LiCuHPS4 (P1)

LiCuHPS4 was derived from Cu2HPS4 (P1) by replacing 50% of the Cu by Li in an ordered pattern.

Structure relaxed by PBEsol in the program VASP. Also run on that structure: the hybrid HSE06 (Quantum ESPRESSO). Relaxed separately: the machine-learned potential PET-OMAD-S.

Computing times, on virtual CPUs of a shared Intel Xeon server
Method | k-points | One run
PBEsol (VASP) | 6×6×5 | not given
r2SCAN (GPAW) | 6×6×5 | 1.9 min on 6 CPUs
HSE06 (Quantum ESPRESSO) | 3×3×3 | not given
PET-OMAD-S | n/a | under 1 s on 1 CPU
One run is the wall time to compute the 8-atom cell from scratch, at fixed geometry with those k-points, plus any analysis of its bands, orbitals and charges, which differs between methods.

The HSE06 k-mesh misses a band edge, which was reached by a step of 0.25 eV along the PBEsol bands. The formation energy's elemental references include orthorhombic P and the S8 molecule.

The crystal is triclinic (P1). Its primitive cell in extended XYZ format, in Å:
8
Lattice="4.9171 -0.0118 -0.0136 -0.097 5.1141 -0.0481 -2.4013 -2.5543 5.5106" pbc="T T T"
H 0.327 0.156 4.17
P 2.532 -0.086 2.594
S -1.209 -1.101 3.977
S 1.356 3.787 1.374
S 1.289 1.164 3.885
S 3.486 1.246 1.41
Li 0.065 0.028 0.08
Cu -0.051 2.563 2.672

Li has 4 S at 2.36 to 2.47 Å; Cu has 4 S at 2.27 to 2.29 Å; P has 4 S at 2.02 to 2.18 Å.

Band gap (eV): PBEsol gives 1.79, HSE06 gives 2.94
Formation energy (eV/atom): PBEsol gives −0.478, PET-OMAD-S gives −0.482
Volume per atom (Å³): PBEsol gives 17.22, PET-OMAD-S gives 17.15
Mean static permittivity: PBEsol gives 9.7
Bulk modulus (GPa): PBEsol gives 32, PET-OMAD-S gives 32
Harmonic-mean electron mass (m_e): PBEsol gives 0.655

In PBEsol the gap is nearly direct; the valence edge is mainly S p and Cu d; the conduction edge is mainly S p and P s. The hybrid DD-r2SCANH in the program VASP has no result, as it needs a permittivity, and no sound one was reached.

At 0 K, PBEsol finds no imaginary vibration at the zone centre.